Relaxed structures: CaScCuSe3

In CaScCuSe3, one Cu atom in 6 was replaced by Ni, Zn or Cd. All runs used one cell of 36 atoms, in which the atoms and the lattice relaxed.

CaScCuSe3 (Cmcm), relaxed in HSE03:
{"group": "Cmcm", "cell": {"a": 3.907, "b": 13.069, "c": 10.173}, "sites": [["Ca", "4c", 0, 0.2424, 0.25], ["Cu", "4c", 0, 0.4746, 0.75], ["Sc", "4a", 0, 0, 0], ["Se", "4c", 0, 0.0863, 0.75], ["Se", "8f", 0, 0.3623, 0.5607]]}

CaScCuSe3 (Cmcm), relaxed in HSE06:
{"group": "Cmcm", "cell": {"a": 3.905, "b": 13.061, "c": 10.166}, "sites": [["Ca", "4c", 0, 0.2424, 0.25], ["Cu", "4c", 0, 0.4745, 0.75], ["Sc", "4a", 0, 0, 0], ["Se", "4c", 0, 0.0863, 0.75], ["Se", "8f", 0, 0.3623, 0.5606]]}

Ni substituting for Cu in CaScCuSe3 (Cmcm), 1 in 6, spin-polarized, relaxed in r2SCAN:
{"group": "Amm2", "cell": {"a": 10.165, "b": 11.64, "c": 13.09}, "sites": [["Ca", "2a", 0, 0, 0.5758], ["Ca", "2b", 0.5, 0, 0.0947], ["Ca", "4d", 0, 0.1672, 0.076], ["Ca", "4e", 0.5, 0.1677, 0.5887], ["Cu", "2a", 0, 0, 0.8595], ["Cu", "4d", 0, 0.1667, 0.359], ["Cu", "4e", 0.5, 0.1694, 0.309], ["Ni", "2b", 0.5, 0, 0.8064], ["Sc", "4c", 0.2491, 0, 0.3333], ["Sc", "8f", 0.2511, 0.1642, 0.8334], ["Se", "2a", 0, 0, 0.2476], ["Se", "2b", 0.5, 0, 0.4177], ["Se", "4c", 0.1868, 0, 0.9721], ["Se", "4c", 0.315, 0, 0.694], ["Se", "4d", 0, 0.1662, 0.7478], ["Se", "4e", 0.5, 0.1623, 0.9188], ["Se", "8f", 0.1877, 0.1671, 0.4707], ["Se", "8f", 0.313, 0.1675, 0.1961]]}

Ni substituting for Cu in CaScCuSe3 (Cmcm), 1 in 6, spin-polarized, relaxed in PBEsol:
{"group": "Amm2", "cell": {"a": 9.985, "b": 11.48, "c": 12.928}, "sites": [["Ca", "2a", 0, 0, 0.5746], ["Ca", "2b", 0.5, 0, 0.0924], ["Ca", "4d", 0, 0.1673, 0.0752], ["Ca", "4e", 0.5, 0.1675, 0.5917], ["Cu", "2a", 0, 0, 0.861], ["Cu", "4d", 0, 0.1673, 0.3597], ["Cu", "4e", 0.5, 0.1684, 0.3084], ["Ni", "2b", 0.5, 0, 0.8055], ["Sc", "4c", 0.2493, 0, 0.3337], ["Sc", "8f", 0.2533, 0.1632, 0.8327], ["Se", "2a", 0, 0, 0.2478], ["Se", "2b", 0.5, 0, 0.4187], ["Se", "4c", 0.189, 0, 0.9751], ["Se", "4c", 0.3144, 0, 0.6922], ["Se", "4d", 0, 0.1656, 0.7476], ["Se", "4e", 0.5, 0.1625, 0.9178], ["Se", "8f", 0.1897, 0.1674, 0.4729], ["Se", "8f", 0.3113, 0.1671, 0.1938]]}

Ni substituting for Cu in CaScCuSe3 (Cmcm), 1 in 6, spin-polarized, relaxed in r2SCAN+rVV10:
{"group": "Amm2", "cell": {"a": 10.097, "b": 11.594, "c": 13.013}, "sites": [["Ca", "2a", 0, 0, 0.5762], ["Ca", "2b", 0.5, 0, 0.0944], ["Ca", "4d", 0, 0.1672, 0.0765], ["Ca", "4e", 0.5, 0.1677, 0.5883], ["Cu", "2a", 0, 0, 0.8604], ["Cu", "4d", 0, 0.1666, 0.3599], ["Cu", "4e", 0.5, 0.1695, 0.3083], ["Ni", "2b", 0.5, 0, 0.805], ["Sc", "4c", 0.2491, 0, 0.3334], ["Sc", "8f", 0.2511, 0.1641, 0.8333], ["Se", "2a", 0, 0, 0.2478], ["Se", "2b", 0.5, 0, 0.4174], ["Se", "4c", 0.1878, 0, 0.9733], ["Se", "4c", 0.3137, 0, 0.6926], ["Se", "4d", 0, 0.1662, 0.7482], ["Se", "4e", 0.5, 0.162, 0.9185], ["Se", "8f", 0.1888, 0.1671, 0.4719], ["Se", "8f", 0.3121, 0.1675, 0.195]]}

Zn substituting for Cu in CaScCuSe3 (Cmcm), 1 in 6, relaxed in r2SCAN:
{"group": "Amm2", "cell": {"a": 10.228, "b": 11.683, "c": 13.095}, "sites": [["Ca", "2a", 0, 0, 0.571], ["Ca", "2b", 0.5, 0, 0.098], ["Ca", "4d", 0, 0.1651, 0.0737], ["Ca", "4e", 0.5, 0.1677, 0.5911], ["Cu", "2a", 0, 0, 0.8576], ["Cu", "4d", 0, 0.1676, 0.3582], ["Cu", "4e", 0.5, 0.1662, 0.3075], ["Sc", "4c", 0.2501, 0, 0.3322], ["Sc", "8f", 0.2431, 0.1712, 0.834], ["Se", "2a", 0, 0, 0.2478], ["Se", "2b", 0.5, 0, 0.4189], ["Se", "4c", 0.1861, 0, 0.9696], ["Se", "4c", 0.3155, 0, 0.6969], ["Se", "4d", 0, 0.1667, 0.7461], ["Se", "4e", 0.5, 0.1675, 0.9199], ["Se", "8f", 0.1855, 0.166, 0.4716], ["Se", "8f", 0.3137, 0.1671, 0.1952], ["Zn", "2b", 0.5, 0, 0.8124]]}

Zn substituting for Cu in CaScCuSe3 (Cmcm), 1 in 6, relaxed in PBEsol:
{"group": "Amm2", "cell": {"a": 10.058, "b": 11.547, "c": 12.929}, "sites": [["Ca", "2a", 0, 0, 0.5707], ["Ca", "2b", 0.5, 0, 0.0981], ["Ca", "4d", 0, 0.1651, 0.0731], ["Ca", "4e", 0.5, 0.1675, 0.5921], ["Cu", "2a", 0, 0, 0.8586], ["Cu", "4d", 0, 0.1677, 0.3591], ["Cu", "4e", 0.5, 0.1662, 0.3064], ["Sc", "4c", 0.2501, 0, 0.3322], ["Sc", "8f", 0.2437, 0.1712, 0.8342], ["Se", "2a", 0, 0, 0.2478], ["Se", "2b", 0.5, 0, 0.419], ["Se", "4c", 0.1884, 0, 0.9718], ["Se", "4c", 0.3126, 0, 0.6944], ["Se", "4d", 0, 0.1666, 0.746], ["Se", "4e", 0.5, 0.1682, 0.9203], ["Se", "8f", 0.1876, 0.166, 0.4739], ["Se", "8f", 0.3117, 0.167, 0.1929], ["Zn", "2b", 0.5, 0, 0.8111]]}

Zn substituting for Cu in CaScCuSe3 (Cmcm), 1 in 6, relaxed in r2SCAN+rVV10:
{"group": "Amm2", "cell": {"a": 10.152, "b": 11.639, "c": 13.014}, "sites": [["Ca", "2a", 0, 0, 0.5719], ["Ca", "2b", 0.5, 0, 0.097], ["Ca", "4d", 0, 0.1652, 0.0744], ["Ca", "4e", 0.5, 0.1677, 0.5906], ["Cu", "2a", 0, 0, 0.8586], ["Cu", "4d", 0, 0.1676, 0.3591], ["Cu", "4e", 0.5, 0.1661, 0.3065], ["Sc", "4c", 0.2501, 0, 0.3323], ["Sc", "8f", 0.2435, 0.1712, 0.8342], ["Se", "2a", 0, 0, 0.2482], ["Se", "2b", 0.5, 0, 0.4186], ["Se", "4c", 0.1874, 0, 0.9708], ["Se", "4c", 0.3143, 0, 0.6956], ["Se", "4d", 0, 0.1666, 0.7465], ["Se", "4e", 0.5, 0.1676, 0.9195], ["Se", "8f", 0.1867, 0.166, 0.4729], ["Se", "8f", 0.3126, 0.167, 0.1939], ["Zn", "2b", 0.5, 0, 0.8113]]}

Zn substituting for Cu in CaScCuSe3 (Cmcm), 1 in 6, relaxed in HSE06:
{"group": "Amm2", "cell": {"a": 10.212, "b": 11.709, "c": 13.112}, "sites": [["Ca", "2a", 0, 0, 0.5702], ["Ca", "2b", 0.5, 0, 0.0987], ["Ca", "4d", 0, 0.1651, 0.0734], ["Ca", "4e", 0.5, 0.1679, 0.5913], ["Cu", "2a", 0, 0, 0.8573], ["Cu", "4d", 0, 0.1672, 0.3578], ["Cu", "4e", 0.5, 0.1664, 0.3079], ["Sc", "4c", 0.25, 0, 0.3323], ["Sc", "8f", 0.2433, 0.1712, 0.834], ["Se", "2a", 0, 0, 0.2469], ["Se", "2b", 0.5, 0, 0.4197], ["Se", "4c", 0.1883, 0, 0.9693], ["Se", "4c", 0.3144, 0, 0.6974], ["Se", "4d", 0, 0.1667, 0.7453], ["Se", "4e", 0.5, 0.1672, 0.9206], ["Se", "8f", 0.1875, 0.166, 0.4715], ["Se", "8f", 0.3118, 0.1671, 0.1953], ["Zn", "2b", 0.5, 0, 0.813]]}

Cd substituting for Cu in CaScCuSe3 (Cmcm), 1 in 6, relaxed in r2SCAN:
{"group": "Amm2", "cell": {"a": 10.259, "b": 11.739, "c": 13.154}, "sites": [["Ca", "2a", 0, 0, 0.5718], ["Ca", "2b", 0.5, 0, 0.0986], ["Ca", "4d", 0, 0.165, 0.0728], ["Ca", "4e", 0.5, 0.1649, 0.5945], ["Cd", "2b", 0.5, 0, 0.8164], ["Cu", "2a", 0, 0, 0.8565], ["Cu", "4d", 0, 0.1663, 0.3569], ["Cu", "4e", 0.5, 0.1637, 0.3065], ["Sc", "4c", 0.25, 0, 0.3323], ["Sc", "8f", 0.2411, 0.1734, 0.8339], ["Se", "2a", 0, 0, 0.2464], ["Se", "2b", 0.5, 0, 0.4191], ["Se", "4c", 0.1863, 0, 0.9676], ["Se", "4c", 0.3055, 0, 0.692], ["Se", "4d", 0, 0.1675, 0.7463], ["Se", "4e", 0.5, 0.1781, 0.9263], ["Se", "8f", 0.1838, 0.1655, 0.4706], ["Se", "8f", 0.3137, 0.1669, 0.1958]]}

Cd substituting for Cu in CaScCuSe3 (Cmcm), 1 in 6, relaxed in PBEsol:
{"group": "Amm2", "cell": {"a": 10.082, "b": 11.6, "c": 12.987}, "sites": [["Ca", "2a", 0, 0, 0.5714], ["Ca", "2b", 0.5, 0, 0.0976], ["Ca", "4d", 0, 0.1651, 0.0721], ["Ca", "4e", 0.5, 0.1647, 0.5961], ["Cd", "2b", 0.5, 0, 0.8155], ["Cu", "2a", 0, 0, 0.8573], ["Cu", "4d", 0, 0.1666, 0.358], ["Cu", "4e", 0.5, 0.1633, 0.305], ["Sc", "4c", 0.25, 0, 0.3322], ["Sc", "8f", 0.2421, 0.1735, 0.8342], ["Se", "2a", 0, 0, 0.2465], ["Se", "2b", 0.5, 0, 0.4194], ["Se", "4c", 0.1884, 0, 0.9699], ["Se", "4c", 0.3028, 0, 0.6899], ["Se", "4d", 0, 0.1675, 0.7462], ["Se", "4e", 0.5, 0.1792, 0.9263], ["Se", "8f", 0.186, 0.1653, 0.4729], ["Se", "8f", 0.3115, 0.1667, 0.1932]]}

Cd substituting for Cu in CaScCuSe3 (Cmcm), 1 in 6, relaxed in r2SCAN+rVV10:
{"group": "Amm2", "cell": {"a": 10.179, "b": 11.694, "c": 13.073}, "sites": [["Ca", "2a", 0, 0, 0.5727], ["Ca", "2b", 0.5, 0, 0.097], ["Ca", "4d", 0, 0.1651, 0.0735], ["Ca", "4e", 0.5, 0.1648, 0.5941], ["Cd", "2b", 0.5, 0, 0.8153], ["Cu", "2a", 0, 0, 0.8574], ["Cu", "4d", 0, 0.1664, 0.3579], ["Cu", "4e", 0.5, 0.1635, 0.3055], ["Sc", "4c", 0.25, 0, 0.3323], ["Sc", "8f", 0.2418, 0.1734, 0.834], ["Se", "2a", 0, 0, 0.2468], ["Se", "2b", 0.5, 0, 0.419], ["Se", "4c", 0.1876, 0, 0.969], ["Se", "4c", 0.3042, 0, 0.6907], ["Se", "4d", 0, 0.1675, 0.7466], ["Se", "4e", 0.5, 0.1782, 0.9258], ["Se", "8f", 0.185, 0.1655, 0.4719], ["Se", "8f", 0.3126, 0.1668, 0.1943]]}

Cd substituting for Cu in CaScCuSe3 (Cmcm), 1 in 6, relaxed in HSE06:
{"group": "Amm2", "cell": {"a": 10.244, "b": 11.76, "c": 13.167}, "sites": [["Ca", "2a", 0, 0, 0.5711], ["Ca", "2b", 0.5, 0, 0.099], ["Ca", "4d", 0, 0.1651, 0.0724], ["Ca", "4e", 0.5, 0.1652, 0.5945], ["Cd", "2b", 0.5, 0, 0.8164], ["Cu", "2a", 0, 0, 0.856], ["Cu", "4d", 0, 0.1658, 0.3567], ["Cu", "4e", 0.5, 0.164, 0.307], ["Sc", "4c", 0.2498, 0, 0.3324], ["Sc", "8f", 0.2414, 0.1733, 0.8339], ["Se", "2a", 0, 0, 0.2455], ["Se", "2b", 0.5, 0, 0.4201], ["Se", "4c", 0.1883, 0, 0.9675], ["Se", "4c", 0.3046, 0, 0.6928], ["Se", "4d", 0, 0.1677, 0.7455], ["Se", "4e", 0.5, 0.1771, 0.9266], ["Se", "8f", 0.1859, 0.1655, 0.4706], ["Se", "8f", 0.3118, 0.1669, 0.1959]]}
